Relaxed structures: MgZn3S2Se2

One point defect at a time was put into MgZn3S2Se2: Mg vacancy; Se vacancy (next to 3 Mg and 1 Zn); Se interstitial. The perfect cell has 32 atoms. Its lattice was held, and the atoms relaxed.

MgZn3S2Se2 (P3m1), relaxed in PBE (VASP):
{"group": "P3m1", "cell": {"a": 3.986, "c": 13.146}, "sites": [["Mg", "1a", 0, 0, 0.7509], ["S", "1b", "1/3", "2/3", 0.1951], ["S", "1c", "2/3", "1/3", 0.4305], ["Se", "1a", 0, 0, 0.9484], ["Se", "1b", "1/3", "2/3", 0.6735], ["Zn", "1b", "1/3", "2/3", 0.0161], ["Zn", "1b", "1/3", "2/3", 0.485], ["Zn", "1c", "2/3", "1/3", 0.2505]]}

A neutral Mg vacancy in MgZn3S2Se2 (P3m1), 32-atom cell, spin-polarized, relaxed in PBE (VASP):
{"group": "P3m1", "cell": {"a": 7.972, "c": 13.146}, "sites": [["Mg", "3d", 0.0027, 0.5014, 0.7493], ["S", "1b", "1/3", "2/3", 0.4328], ["S", "1c", "2/3", "1/3", 0.1937], ["S", "3d", 0.1668, 0.3336, 0.1954], ["S", "3d", 0.3332, 0.1666, 0.4302], ["Se", "1a", 0, 0, 0.9361], ["Se", "1c", "2/3", "1/3", 0.6723], ["Se", "3d", 0.0029, 0.5014, 0.9482], ["Se", "3d", 0.1538, 0.3077, 0.6756], ["Zn", "1b", "1/3", "2/3", 0.2519], ["Zn", "1c", "2/3", "1/3", 0.0143], ["Zn", "1c", "2/3", "1/3", 0.4832], ["Zn", "3d", 0.1596, 0.3191, 0.0166], ["Zn", "3d", 0.1663, 0.3327, 0.4889], ["Zn", "3d", 0.3332, 0.1666, 0.2507]]}

A neutral Se vacancy (next to 3 Mg and 1 Zn) in MgZn3S2Se2 (P3m1), 32-atom cell, relaxed in PBE (VASP):
{"group": "P3m1", "cell": {"a": 7.972, "c": 13.146}, "sites": [["Mg", "1b", "1/3", "2/3", 0.7475], ["Mg", "3d", 0.2807, 0.1403, 0.7451], ["S", "1a", 0, 0, 0.1987], ["S", "1c", "2/3", "1/3", 0.4315], ["S", "3d", 0, 0.5, 0.1949], ["S", "3d", 0.1677, 0.3354, 0.434], ["Se", "1b", "1/3", "2/3", 0.9469], ["Se", "3d", 0.3305, 0.1652, 0.9464], ["Se", "3d", 0.5048, 0.0096, 0.6796], ["Zn", "1a", 0, 0, 0.0178], ["Zn", "1a", 0, 0, 0.4637], ["Zn", "1c", "2/3", "1/3", 0.2507], ["Zn", "3d", 0.1679, 0.3359, 0.2506], ["Zn", "3d", 0.5005, 0.001, 0.013], ["Zn", "3d", 0.5025, 0.0049, 0.493]]}

A neutral Se interstitial in MgZn3S2Se2 (P3m1), 32-atom cell, relaxed in PBE (VASP):
33
Lattice="7.9721 0 0 -3.986 6.904 0 0 0 13.1458" pbc="T T T"
Zn 0.121 2.231 0.21
Zn 4.118 2.341 0.25
Zn -1.961 5.619 0.25
Zn 2.281 5.587 0.44
S 0.032 2.283 2.544
S 4.01 2.292 2.588
S -1.973 5.737 2.588
S 2.058 5.716 2.745
Zn 2.004 1.144 3.307
Zn 6.011 1.189 3.278
Zn -0.017 4.556 3.278
Zn 4.071 4.554 3.275
S 5.921 1.253 5.614
S -0.118 4.602 5.614
S 3.957 4.62 5.564
S 1.946 1.178 5.662
Zn 1.93 5.79 5.931
Zn -0.045 2.327 6.411
Zn 3.914 2.405 6.354
Zn -2.119 5.764 6.354
Se 1.949 5.779 8.335
Se 3.746 2.586 8.794
Se -2.36 5.819 8.794
Mg 3.757 0.132 8.876
Se -0.101 2.36 8.887
Mg 5.86 3.521 9.807
Mg 7.554 0.068 9.925
Mg 1.725 3.78 9.925
Se 0.985 6.335 10.904
Se -1.873 3.383 12.418
Se 2.121 3.376 12.509
Se -3.856 6.831 12.509
Se 0.156 6.814 13.115
